Relaxed structures: Bi3Sb5

Biaxial strain was applied to Bi3Sb5 in the (0001) plane. Positive strain is tensile. The atoms and the rest of the lattice relaxed, so that the only stress is the imposed one.

Bi3Sb5 (R3m), relaxed in PBEsol (VASP):
{"group": "R3m", "cell": {"a": 8.817, "c": 11.342}, "sites": [["Bi", "9b", 0.1667, 0.3335, 0.0979], ["Sb", "3a", 0, 0, 0.237], ["Sb", "3a", 0, 0, 0.766], ["Sb", "9b", 0.1701, 0.3402, 0.5678]]}

Bi3Sb5 (R3m), -1.5% biaxial strain in the (0001) plane, relaxed in PBEsol (VASP):
{"group": "R3m", "cell": {"a": 8.684, "c": 11.53}, "sites": [["Bi", "9b", 0.1668, 0.3336, 0.0978], ["Sb", "3a", 0, 0, 0.237], ["Sb", "3a", 0, 0, 0.7659], ["Sb", "9b", 0.1699, 0.3399, 0.5679]]}

Bi3Sb5 (R3m), -0.75% biaxial strain in the (0001) plane, relaxed in PBEsol (VASP):
{"group": "R3m", "cell": {"a": 8.751, "c": 11.436}, "sites": [["Bi", "9b", 0.1668, 0.3336, 0.0978], ["Sb", "3a", 0, 0, 0.237], ["Sb", "3a", 0, 0, 0.766], ["Sb", "9b", 0.17, 0.34, 0.5679]]}

Bi3Sb5 (R3m), +0.75% biaxial strain in the (0001) plane, relaxed in PBEsol (VASP):
{"group": "R3m", "cell": {"a": 8.883, "c": 11.252}, "sites": [["Bi", "9b", 0.1668, 0.3336, 0.098], ["Sb", "3a", 0, 0, 0.2369], ["Sb", "3a", 0, 0, 0.766], ["Sb", "9b", 0.1702, 0.3404, 0.5677]]}

Bi3Sb5 (R3m), +1.5% biaxial strain in the (0001) plane, relaxed in PBEsol (VASP):
{"group": "R3m", "cell": {"a": 8.949, "c": 11.164}, "sites": [["Bi", "9b", 0.1669, 0.3337, 0.098], ["Sb", "3a", 0, 0, 0.2367], ["Sb", "3a", 0, 0, 0.7662], ["Sb", "9b", 0.1703, 0.3407, 0.5677]]}

Bi3Sb5 (R3m), +1.5% biaxial strain in the (0001) plane, other dimensions held, relaxed in PBEsol (VASP):
{"group": "R3m", "cell": {"a": 8.949, "c": 11.342}, "sites": [["Bi", "9b", 0.0003, 0.5002, 0.7655], ["Sb", "3a", 0, 0, 0.2364], ["Sb", "3a", 0, 0, 0.767], ["Sb", "9b", 0.1703, 0.3407, 0.5667]]}
